Crystal record: Cu2ZnZrS4 (I-42m)

Cu2ZnZrS4 was built from Cu2ZnSnS4 (I-42m) by replacing Sn by Zr.

GPAW relaxed the cell in PBEsol, with GPAW's PBE PAW data sets, plane waves to 550 eV, Gaussian smearing of 0.02 eV. A copy was also relaxed with the machine-learned potential PET-OMAD-S and LDA (VASP).

Computing times, on virtual CPUs of a shared server
Method | k-points | One run
PBEsol (GPAW) | 7×7×7 | 3.5 min on 2 CPUs
LDA (VASP) | 7×7×7 | not given
PET-OMAD-S | n/a | under 1 s on 1 CPU
One run is the wall time to compute the 8-atom cell from scratch, at fixed geometry with those k-points, plus any analysis of its bands, orbitals and charges, which differs between methods.

The formation energy's elemental references include the S8 molecule.

The crystal is tetragonal, I-42m (No. 121), with a = 5.438 Å, c = 10.499 Å. Its sites are S 8i (0.258, 0.258, 0.3677); Cu 4d (0, 1/2, 1/4); Zn 2a (0, 0, 0); Zr 2b (0, 0, 1/2). Zr has 4 S at 2.42 Å; Zn has 4 S at 2.32 Å; Cu has 4 S at 2.29 Å.

At 0 K, PET-OMAD-S finds no imaginary vibration in a supercell of 64 atoms.

Band gap (eV): PBEsol gives 1.05, LDA gives 1.06
Formation energy (eV/atom): PBEsol gives −0.813, PET-OMAD-S gives −0.813, LDA gives −0.880
Volume per atom (Å³): PBEsol gives 19.40, PET-OMAD-S gives 19.28, LDA gives 18.85
Bulk modulus (GPa): PET-OMAD-S gives 82

In PBEsol the gap is direct; the valence edge is mainly Cu d and S p.